Relaxed structures: Ga2AlAs2Sb

Films of Ga2AlAs2Sb with (100) faces were cut to different thicknesses. Each has the bulk's composition, and bare surfaces. Indices refer to the conventional cell of the ordered crystal (Imm2). On the tetragonal axes of the simpler crystal in which Al and Ga aren't told apart, (100) is of the type {100}. The in-plane lattice was held at the bulk's, and all atoms relaxed.

The (100) surface of Ga2AlAs2Sb (Imm2), 4.2 Å film, relaxed in PBE (GPAW):
12
Lattice="17.6978 0 0 0 4.1903 0 0 0 15.0914" pbc="T T F"
Sb 13.634 0 5.667
As 7.388 0 6.358
As 1.793 0 6.77
Al 14.614 2.095 6.937
Ga 8.513 2.095 7.136
Ga 11.575 0 7.313
Ga 2.726 2.095 7.779
Ga 17.362 0 7.955
Al 5.765 0 8.154
As 10.642 2.095 8.321
As 16.237 2.095 8.733
Sb 4.785 2.095 9.424

The (100) surface of Ga2AlAs2Sb (Imm2), 6.3 Å film, relaxed in PBE (GPAW):
18
Lattice="17.6978 0 0 0 4.1903 0 0 0 17.1827" pbc="T T F"
Sb 13.244 0 6.13
As 1.325 0 6.311
As 7.45 0 6.331
Ga 2.576 2.095 6.878
Ga 8.671 2.095 6.947
Al 14.616 2.095 6.924
Ga 0.221 0 8.591
Al 6.334 0 8.591
Ga 12.036 0 8.591
Sb 4.652 2.095 8.591
As 10.556 2.095 8.591
As 16.444 2.095 8.591
Ga 8.671 2.095 10.236
Ga 2.576 2.095 10.304
Al 14.616 2.095 10.259
As 1.325 0 10.872
As 7.45 0 10.851
Sb 13.244 0 11.053

The (100) surface of Ga2AlAs2Sb (Imm2), 8.4 Å film, relaxed in PBE (GPAW):
24
Lattice="17.6978 0 0 0 4.1903 0 0 0 19.2741" pbc="T T F"
As 7.525 0 6.221
Sb 13.308 0 6.182
As 1.192 0 6.319
Ga 2.428 2.095 6.91
Ga 8.65 2.095 7.002
Al 14.568 2.095 7.164
Al 6.201 0 8.326
Ga 11.919 0 8.499
Sb 4.559 2.095 8.488
Ga 0.116 0 8.585
As 10.485 2.095 8.657
As 16.386 2.095 8.81
As 7.537 0 10.464
As 1.636 0 10.617
Ga 8.965 2.095 10.689
Sb 13.408 0 10.786
Ga 3.071 2.095 10.775
Al 15.049 2.095 10.948
Al 5.719 0 12.11
Ga 17.499 0 12.272
Ga 11.277 0 12.364
As 10.041 2.095 12.955
Sb 4.459 2.095 13.092
As 16.374 2.095 13.053
